Relaxed structures: NiGa

One point defect at a time was put into NiGa: Ni vacancy; Ga vacancy. The perfect cell has 32 atoms. Its lattice was held, and the atoms relaxed.

NiGa (Pm-3m), relaxed in r2SCAN+SOC:
{"group": "Pm-3m", "cell": {"a": 2.878}, "sites": [["Ga", "1b", 0.5, 0.5, 0.5], ["Ni", "1a", 0, 0, 0]]}

A neutral Ni vacancy in NiGa (Pm-3m), 32-atom cell, relaxed in PBE:
{"group": "Fm-3m", "cell": {"a": 11.672}, "sites": [["Ga", "32f", 0.1218, 0.1218, 0.1218], ["Ga", "32f", 0.126, 0.126, 0.374], ["Ni", "4b", 0, 0, 0.5], ["Ni", "8c", 0.25, 0.25, 0.25], ["Ni", "24d", 0, 0.25, 0.25], ["Ni", "24e", 0, 0, 0.2519]]}

A neutral Ni vacancy in NiGa (Pm-3m), 32-atom cell, relaxed in r2SCAN+SOC:
{"group": "Fm-3m", "cell": {"a": 11.512}, "sites": [["Ga", "32f", 0.122, 0.122, 0.122], ["Ga", "32f", 0.1259, 0.1259, 0.3741], ["Ni", "4b", 0, 0, 0.5], ["Ni", "8c", 0.25, 0.25, 0.25], ["Ni", "24d", 0, 0.25, 0.25], ["Ni", "24e", 0, 0, 0.2519]]}

A neutral Ga vacancy in NiGa (Pm-3m), 32-atom cell, relaxed in PBE:
{"group": "Fm-3m", "cell": {"a": 11.672}, "sites": [["Ga", "4a", 0, 0, 0], ["Ga", "8c", 0.25, 0.25, 0.25], ["Ga", "24d", 0, 0.25, 0.25], ["Ga", "24e", 0, 0, 0.2571], ["Ni", "32f", 0.1244, 0.1244, 0.1244], ["Ni", "32f", 0.1263, 0.1263, 0.3737]]}

A neutral Ga vacancy in NiGa (Pm-3m), 32-atom cell, relaxed in r2SCAN+SOC:
{"group": "Fm-3m", "cell": {"a": 11.512}, "sites": [["Ga", "4a", 0, 0, 0], ["Ga", "8c", 0.25, 0.25, 0.25], ["Ga", "24d", 0, 0.25, 0.25], ["Ga", "24e", 0, 0, 0.2561], ["Ni", "32f", 0.1247, 0.1247, 0.1247], ["Ni", "32f", 0.1258, 0.1258, 0.3742]]}
